CoPdAs (F-43m)

CoPdAs was built from CoNiAs (P4/nmm) by replacing Ni by Cu, then replacing Cu by Pd, then relaxing it anew from a structure of space group F-43m.

Method
r2SCAN: meta-GGA DFT (VASP), gave the structure
PBEsol: plane-wave DFT (VASP), relaxed for itself
RPA@r2SCAN: random-phase approximation (VASP), at the r2SCAN geometry

Computing times, on virtual CPUs of a shared AMD EPYC server
Method | k-points | One run
r2SCAN (VASP) | 11×11×11 | not given
PBEsol (VASP) | 11×11×11 | not given
r2SCAN+rVV10 (VASP) | 11×11×11 | not given
TASK (VASP) | 11×11×11 | not given
HSE06 (our DFT code) | 10×10×10 | 38 s on 4 CPUs
RPA@r2SCAN (VASP) | n/a | not given
PBEsol+DMFT (w2dynamics) | 10×10×10 | not given
One run is the wall time to compute the 3-atom cell from scratch, at fixed geometry with those k-points, plus any analysis of its bands, orbitals and charges, which differs between methods. The RPA's time for a cell covers about twenty starts of its program, on the primitive cell and several k-meshes, which count as one run. DMFT's k-points and times are for primitive cells, which can have fewer atoms, and one run covers its bands and all the iterations of its loop.

The properties listed below are for a state with no moment on Co. The RPA's numerical error is about 5 meV per atom in a crystal with a clear gap and 15 in one without, or at times three times that, so it doesn't resolve smaller differences. Its formation energies count from magnetic elements whose own energies can be 0.1 to 0.2 eV per atom off. Optical values are for the mean permittivity over polarisations, from direct transitions, broadened by 0.1 eV or more, and lack excitons, local fields and phonons. They have a k-mesh of their own (28×28×28), which can leave them a few per cent off. Free electrons have Gaussian fillings of 0.2 eV here, and an assumed damping of 0.1 eV. In tests on known metals, the reflectance of orange or red light was typically 5 points off, but up to 30 in coloured ones such as copper and gold.

Structure
data_CoPdAs
_symmetry_space_group_name_H-M 'F-43m'
_symmetry_Int_Tables_number 216
_cell_length_a 5.618
_cell_length_b 5.618
_cell_length_c 5.618
_cell_angle_alpha 90
_cell_angle_beta 90
_cell_angle_gamma 90
loop_
_atom_site_label
_atom_site_fract_x
_atom_site_fract_y
_atom_site_fract_z
Co1 0 0 0
Pd1 0 0 0.5
As1 0.25 0.25 0.25

Properties
Property | r2SCAN | PBEsol | RPA@r2SCAN
Formation energy (eV/atom) | −0.080 | −0.164 | −0.113
Volume per atom (Å³) | 14.78 | 14.53 | n/a
Reflectance at 589 nm (%) | 43.1 | 40.2 | n/a
Refractive index at 589 nm | 2.49 | 2.66 | n/a

It has no band gap in r2SCAN, and the states at the Fermi level are mainly Co d and Pd d. It has none in HSE06 either. Dynamical mean-field theory (PBEsol+DMFT in w2dynamics; U = 7.3 eV and J = 0.88 eV on Co d; U = 5.1 eV and J = 0.7 eV on Pd d; a static U of 2 eV on As p) describes the paramagnet at 600 K. Such results depend on U and J, and some true Mott insulators stay metals. The paramagnet is a Fermi liquid. It has a mass enhancement of 1.5 and no large unscreened d moment.

Stability
At 0 K, LDA in our DFT code finds no imaginary vibration at the zone centre. In r2SCAN another structure, of space group P4/nmm, lies 228 meV/atom lower. In RPA@r2SCAN (VASP), at the r2SCAN geometry, another structure, of space group P4/nmm, lies 216 meV/atom lower.